Relaxed structures: Rh5Cu

Films of Rh5Cu were cut with (100) or (110) faces. Each has the bulk's composition, and bare surfaces. Indices refer to the conventional cell of the ordered crystal (C2/m). On the cubic axes of the simpler crystal in which Cu and Rh aren't told apart, (100) is of the type {110} and (110) is of the type {311}. The in-plane lattice was held at the bulk's, and all atoms relaxed.

Rh5Cu (C2/m), relaxed in PBEsol:
{"group": "C2/m", "cell": {"a": 8.387, "b": 3.755, "c": 5.321, "beta": 108.59}, "sites": [["Cu", "2c", 0, 0, 0.5], ["Rh", "2a", 0, 0, 0], ["Rh", "4i", 0.1673, 0.5, 0.3352], ["Rh", "4i", 0.1678, 0.5, 0.8339]]}

The (100) surface of Rh5Cu (C2/m), 11.9 Å film, relaxed in r2SCAN:
18
Lattice="3.7751 0 0 0 5.3509 0 0 0 23.621" pbc="T T F"
Rh 0 0.011 6.619
Rh 0 2.631 6.606
Cu 1.888 1.32 7.819
Rh 1.888 3.985 7.751
Rh 0 5.341 9.145
Rh 0 2.655 9.154
Rh 1.888 1.311 10.514
Rh 1.888 4.005 10.469
Rh 0 2.663 11.811
Cu 0 5.338 11.811
Rh 1.888 4.014 13.107
Rh 1.888 1.32 13.152
Rh 0 2.67 14.467
Rh 0 5.335 14.476
Cu 1.888 4.005 15.802
Rh 1.888 1.34 15.87
Rh 0 2.694 17.015
Rh 0 5.314 17.002

The (100) surface of Rh5Cu (C2/m), 11.9 Å film, relaxed in PBEsol:
18
Lattice="3.7552 0 0 0 5.3213 0 0 0 23.621" pbc="T T F"
Rh 0 0.01 6.638
Rh 0 2.613 6.627
Cu 1.878 1.313 7.837
Rh 1.878 3.965 7.773
Rh 0 2.644 9.172
Rh 0 5.312 9.163
Rh 1.878 1.304 10.515
Rh 1.878 3.978 10.47
Rh 0 2.648 11.811
Cu 0 5.308 11.811
Rh 1.878 3.992 13.106
Rh 1.878 1.317 13.151
Rh 0 2.651 14.449
Rh 0 5.305 14.458
Rh 1.878 1.33 15.848
Cu 1.878 3.982 15.784
Rh 0 2.682 16.994
Rh 0 5.285 16.983

The (110) surface of Rh5Cu (C2/m), 10.2 Å film, relaxed in r2SCAN:
18
Lattice="5.3509 0.0011 0 -1.3433 4.4165 0 0 0 22.0474" pbc="T T F"
Rh 1.383 0.301 6.584
Rh 3.961 0.385 6.612
Cu 1.345 2.735 7.551
Rh 4.034 2.832 7.609
Rh 2.651 0.795 8.739
Rh -0.006 0.822 8.763
Rh -0.003 3.219 9.92
Rh 2.664 3.208 9.883
Cu 1.332 1.197 11.024
Rh 4.007 1.197 11.024
Rh 1.323 3.591 12.127
Rh 4.006 3.603 12.165
Rh 0.012 1.598 13.308
Rh 2.669 1.572 13.284
Rh 2.637 3.979 14.438
Cu -0.025 4.075 14.496
Rh 4.053 2.009 15.435
Rh 1.28 2.092 15.463

The (110) surface of Rh5Cu (C2/m), 10.2 Å film, relaxed in PBEsol:
18
Lattice="5.3213 0.0002 0 -1.3366 4.3958 0 0 0 22.0474" pbc="T T F"
Rh 1.37 0.307 6.606
Rh 3.948 0.377 6.631
Cu 1.335 2.726 7.57
Rh 4.009 2.809 7.625
Rh -0.007 0.813 8.774
Rh 2.636 0.791 8.758
Rh -0.003 3.202 9.921
Rh 2.653 3.194 9.888
Cu 1.324 1.191 11.024
Rh 3.985 1.191 11.024
Rh 1.315 3.575 12.126
Rh 3.979 3.583 12.159
Rh 0.011 1.59 13.289
Rh 2.655 1.568 13.273
Rh 2.624 3.969 14.423
Cu -0.023 4.051 14.478
Rh 4.021 2.004 15.416
Rh 1.278 2.075 15.441
